Relaxed structures: KHg2AlS4

One point defect at a time was put into KHg2AlS4: Hg-on-Al antisite; K vacancy; K interstitial. The perfect cell has 32 atoms. Its lattice was held, and the atoms relaxed.

KHg2AlS4 (I222), relaxed in r2SCAN:
{"group": "I222", "cell": {"a": 6.452, "b": 7.591, "c": 8.54}, "sites": [["Al", "2c", 0, 0, 0.5], ["Hg", "4j", 0, 0.5, 0.1814], ["K", "2a", 0, 0, 0], ["S", "8k", 0.1999, 0.1778, 0.3486]]}

KHg2AlS4 (I222), relaxed in PBEsol:
{"group": "I222", "cell": {"a": 6.403, "b": 7.464, "c": 8.456}, "sites": [["Al", "2c", 0, 0, 0.5], ["Hg", "4j", 0, 0.5, 0.1818], ["K", "2a", 0, 0, 0], ["S", "8k", 0.2001, 0.1823, 0.3473]]}

KHg2AlS4 (I222), relaxed in r2SCAN+rVV10:
{"group": "I222", "cell": {"a": 6.456, "b": 7.496, "c": 8.319}, "sites": [["Al", "2c", 0, 0, 0.5], ["Hg", "4j", 0, 0.5, 0.1851], ["K", "2a", 0, 0, 0], ["S", "8k", 0.2003, 0.1808, 0.3469]]}

A neutral Hg-on-Al antisite in KHg2AlS4 (I222), 32-atom cell, spin-polarized, relaxed in r2SCAN:
{"group": "F222", "cell": {"a": 12.903, "b": 15.181, "c": 17.079}, "sites": [["Al", "4a", 0, 0, 0], ["Al", "4c", 0.25, 0.25, 0.25], ["Al", "4d", 0.25, 0.25, 0.75], ["Hg", "4b", 0, 0, 0.5], ["Hg", "16k", 0.0011, 0.2487, 0.6598], ["Hg", "16k", 0.242, 0.0053, 0.0922], ["K", "8g", 0, 0, 0.2529], ["K", "8h", 0.25, 0.25, 0.5045], ["S", "16k", 0.0983, 0.0898, 0.9245], ["S", "16k", 0.1132, 0.0991, 0.4194], ["S", "16k", 0.1473, 0.1609, 0.1769], ["S", "16k", 0.1514, 0.1601, 0.6739]]}

A neutral Hg-on-Al antisite in KHg2AlS4 (I222), 32-atom cell, spin-polarized, relaxed in PBEsol:
{"group": "F222", "cell": {"a": 12.807, "b": 14.927, "c": 16.911}, "sites": [["Al", "4a", 0, 0, 0], ["Al", "4c", 0.25, 0.25, 0.25], ["Al", "4d", 0.25, 0.25, 0.75], ["Hg", "4b", 0, 0, 0.5], ["Hg", "16k", 0.0008, 0.2474, 0.6597], ["Hg", "16k", 0.2419, 0.0059, 0.0927], ["K", "8g", 0, 0, 0.2539], ["K", "8h", 0.25, 0.25, 0.5049], ["S", "16k", 0.0986, 0.0919, 0.9238], ["S", "16k", 0.1123, 0.1008, 0.4187], ["S", "16k", 0.1467, 0.1588, 0.1766], ["S", "16k", 0.1518, 0.1577, 0.673]]}

A neutral Hg-on-Al antisite in KHg2AlS4 (I222), 32-atom cell, spin-polarized, relaxed in r2SCAN+rVV10:
{"group": "F222", "cell": {"a": 12.912, "b": 14.991, "c": 16.639}, "sites": [["Al", "4a", 0, 0, 0], ["Al", "4c", 0.25, 0.25, 0.25], ["Al", "4d", 0.25, 0.25, 0.75], ["Hg", "4b", 0, 0, 0.5], ["Hg", "16k", 0.0013, 0.2486, 0.658], ["Hg", "16k", 0.2428, 0.0041, 0.094], ["K", "8g", 0, 0, 0.2529], ["K", "8h", 0.25, 0.25, 0.5032], ["S", "16k", 0.0985, 0.0916, 0.9238], ["S", "16k", 0.1131, 0.0999, 0.418], ["S", "16k", 0.1471, 0.1596, 0.1759], ["S", "16k", 0.1513, 0.1585, 0.673]]}

A neutral K vacancy in KHg2AlS4 (I222), 32-atom cell, relaxed in r2SCAN:
{"group": "F222", "cell": {"a": 12.903, "b": 15.181, "c": 17.079}, "sites": [["Al", "8g", 0, 0, 0.2588], ["Al", "8h", 0.25, 0.25, 0.5043], ["Hg", "16k", 0.0047, 0.2392, 0.091], ["Hg", "16k", 0.2426, 0.0016, 0.1573], ["K", "4b", 0, 0, 0.5], ["K", "4c", 0.25, 0.25, 0.25], ["K", "4d", 0.25, 0.25, 0.75], ["S", "16k", 0.098, 0.0931, 0.186], ["S", "16k", 0.1047, 0.0861, 0.6669], ["S", "16k", 0.1489, 0.1651, 0.4258], ["S", "16k", 0.1516, 0.1588, 0.9216]]}

A neutral K vacancy in KHg2AlS4 (I222), 32-atom cell, relaxed in PBEsol:
{"group": "F222", "cell": {"a": 12.807, "b": 14.927, "c": 16.911}, "sites": [["Al", "8g", 0, 0, 0.2603], ["Al", "8h", 0.25, 0.25, 0.5043], ["Hg", "16k", 0.0062, 0.2359, 0.0912], ["Hg", "16k", 0.2421, 0.0009, 0.157], ["K", "4b", 0, 0, 0.5], ["K", "4c", 0.25, 0.25, 0.25], ["K", "4d", 0.25, 0.25, 0.75], ["S", "16k", 0.0985, 0.0951, 0.187], ["S", "16k", 0.1048, 0.0887, 0.6651], ["S", "16k", 0.1483, 0.1637, 0.4248], ["S", "16k", 0.1514, 0.1551, 0.9222]]}

A neutral K vacancy in KHg2AlS4 (I222), 32-atom cell, relaxed in r2SCAN+rVV10:
{"group": "F222", "cell": {"a": 12.912, "b": 14.991, "c": 16.639}, "sites": [["Al", "8g", 0, 0, 0.2582], ["Al", "8h", 0.25, 0.25, 0.5033], ["Hg", "16k", 0.0046, 0.2393, 0.0928], ["Hg", "16k", 0.2431, 0.0006, 0.1552], ["K", "4b", 0, 0, 0.5], ["K", "4c", 0.25, 0.25, 0.25], ["K", "4d", 0.25, 0.25, 0.75], ["S", "16k", 0.0989, 0.0941, 0.1848], ["S", "16k", 0.1043, 0.0885, 0.6668], ["S", "16k", 0.1485, 0.1631, 0.4244], ["S", "16k", 0.1507, 0.1566, 0.9229]]}

A neutral K interstitial in KHg2AlS4 (I222), 32-atom cell, relaxed in r2SCAN:
33
Lattice="-6.4515 -7.5906 0 -6.4515 7.5906 0 6.4515 0 -8.5395" pbc="T T T"
Al -3.239 -3.733 -8.538
Hg -0.012 -3.793 -7.449
S 1.941 -2.486 -7.251
S -4.557 -2.379 -7.301
S -1.924 2.381 -7.3
S -1.966 -5.099 -7.243
Hg -0.014 3.796 -6.52
Hg -3.241 0.001 -5.908
Hg 3.211 0 -5.826
S -1.271 -1.293 -5.576
S -5.21 1.295 -5.574
S 1.292 1.401 -5.56
S -1.321 6.19 -5.559
K -3.497 -3.795 -4.27
K -0.02 -3.795 -4.27
Al -6.466 -0.073 -4.269
Al -0.014 0.073 -4.27
K -2.986 3.795 -4.27
S -5.159 -1.401 -2.98
S -7.723 1.293 -2.963
S -1.321 1.401 -2.98
S -5.21 6.295 -2.966
Hg -3.24 0 -2.713
Hg -9.692 -0.001 -2.631
Hg -6.466 -3.796 -2.02
S -1.966 -2.491 -1.296
S -4.51 2.486 -1.288
S -4.557 -5.212 -1.239
S -8.376 -2.381 -1.24
Hg -6.464 3.793 -1.091
K -6.413 0 0
K -0.07 0 0
Al -9.69 3.733 -0.002

A neutral K interstitial in KHg2AlS4 (I222), 32-atom cell, relaxed in r2SCAN+rVV10:
33
Lattice="-6.4559 -7.4957 0 -6.4559 7.4957 0 6.4559 0 -8.3193" pbc="T T T"
Al -3.243 3.702 -8.317
Hg -0.016 -3.749 -7.321
S -4.571 -2.347 -7.102
S -1.913 2.347 -7.1
S -1.963 -5.064 -7.039
S 1.931 -2.435 -7.034
Hg -0.011 3.747 -6.202
Hg -3.242 -0.001 -5.786
Hg 3.213 0 -5.721
S -1.273 -1.294 -5.461
S -5.212 1.293 -5.464
S 1.3 1.403 -5.419
S -1.33 6.093 -5.424
K -3.422 -3.748 -4.16
K -0.01 -3.748 -4.16
Al -6.471 -0.065 -4.161
Al -0.015 0.065 -4.158
K -3.059 3.748 -4.16
S -5.156 -1.403 -2.9
S -7.729 1.294 -2.858
S -1.33 1.403 -2.895
S -5.212 6.203 -2.855
Hg -3.243 0 -2.598
Hg -9.698 0.001 -2.534
Hg -6.467 -3.747 -2.118
S -1.963 -2.432 -1.281
S -4.525 2.435 -1.286
S -4.571 -5.149 -1.217
S -8.369 -2.347 -1.219
Hg -6.472 3.749 -0.999
Al -9.699 -3.702 -0.002
K -6.412 0 0
K -0.074 0 0
